Relaxed structures: ZrSSe

In ZrSSe, a fraction x of the Zr atoms was replaced by Ti. Every composition used one cell of 12 atoms with 4 of these sites, and the atoms and the lattice relaxed.

ZrSSe (Cmc21), relaxed in r2SCAN+D3(BJ):
{"group": "Cmc2_1", "cell": {"a": 3.729, "b": 6.457, "c": 12.171}, "sites": [["S", "4a", 0, 0.1666, 0.1137], ["Se", "4a", 0, 0.4999, 0.8671], ["Zr", "4a", 0, 0.1668, 0.5001]]}

ZrSSe (Cmc21), relaxed in rVV10:
{"group": "Cmc2_1", "cell": {"a": 3.763, "b": 6.514, "c": 12.163}, "sites": [["S", "4a", 0, 0.3333, 0.8845], ["Se", "4a", 0, 0.0001, 0.1354], ["Zr", "4a", 0, 0.3334, 0.4993]]}

Zr3TiS4Se4 (Cm), relaxed in rVV10:
{"group": "Cm", "cell": {"a": 25.057, "b": 3.707, "c": 6.415, "beta": 104.73}, "sites": [["S", "2a", 0.1909, 0.5, 0.0243], ["S", "2a", 0.191, 0, 0.5244], ["S", "2a", 0.4429, 0.5, 0.5956], ["S", "2a", 0.4455, 0, 0.1276], ["Se", "2a", 0.0656, 0.5, 0.5564], ["Se", "2a", 0.0664, 0, 0.0767], ["Se", "2a", 0.319, 0, 0.318], ["Se", "2a", 0.3192, 0.5, 0.8188], ["Ti", "2a", 0, 0, 0.3326], ["Zr", "2a", 0.2497, 0, 0.9161], ["Zr", "2a", 0.2498, 0.5, 0.4162], ["Zr", "2a", 0.4982, 0, 0.8314]]}

ZrTiS2Se2 (Cm), relaxed in rVV10:
{"group": "Cm", "cell": {"a": 24.958, "b": 3.645, "c": 6.307, "beta": 104.59}, "sites": [["S", "2a", 0.1916, 0, 0.5393], ["S", "2a", 0.1942, 0.5, 0.0122], ["S", "2a", 0.4415, 0.5, 0.5941], ["S", "2a", 0.4443, 0, 0.1269], ["Se", "2a", 0.0668, 0.5, 0.5586], ["Se", "2a", 0.0679, 0, 0.0782], ["Se", "2a", 0.317, 0.5, 0.8253], ["Se", "2a", 0.3178, 0, 0.3061], ["Ti", "2a", 0.0003, 0, 0.3334], ["Ti", "2a", 0.2502, 0, 0.9172], ["Zr", "2a", 0.2484, 0.5, 0.415], ["Zr", "2a", 0.4982, 0, 0.832]]}

ZrTi3S4Se4 (Cm), relaxed in rVV10:
{"group": "Cm", "cell": {"a": 24.886, "b": 3.578, "c": 6.19, "beta": 104.32}, "sites": [["S", "2a", 0.0552, 0.5, 0.7217], ["S", "2a", 0.0553, 0, 0.2216], ["S", "2a", 0.307, 0, 0.1248], ["S", "2a", 0.3098, 0.5, 0.6576], ["Se", "2a", 0.1805, 0.5, 0.1706], ["Se", "2a", 0.1817, 0, 0.6911], ["Se", "2a", 0.4343, 0.5, 0.434], ["Se", "2a", 0.4344, 0, 0.935], ["Ti", "2a", 0.0011, 0, 0.8351], ["Ti", "2a", 0.0013, 0.5, 0.3355], ["Ti", "2a", 0.2496, 0.5, 0.9165], ["Zr", "2a", 0.2514, 0, 0.4181]]}

TiSSe (Cmc21), relaxed in r2SCAN+D3(BJ):
{"group": "Cmc2_1", "cell": {"a": 3.468, "b": 5.996, "c": 11.968}, "sites": [["S", "4a", 0, 0.1666, 0.1123], ["Se", "4a", 0, 0.4999, 0.8676], ["Ti", "4a", 0, 0.1667, 0.501]]}

TiSSe (Cmc21), relaxed in rVV10:
{"group": "Cmc2_1", "cell": {"a": 3.505, "b": 6.066, "c": 12.048}, "sites": [["S", "4a", 0, 0.1666, 0.1131], ["Se", "4a", 0, 0.4999, 0.3659], ["Ti", "4a", 0, 0.1663, 0.5019]]}
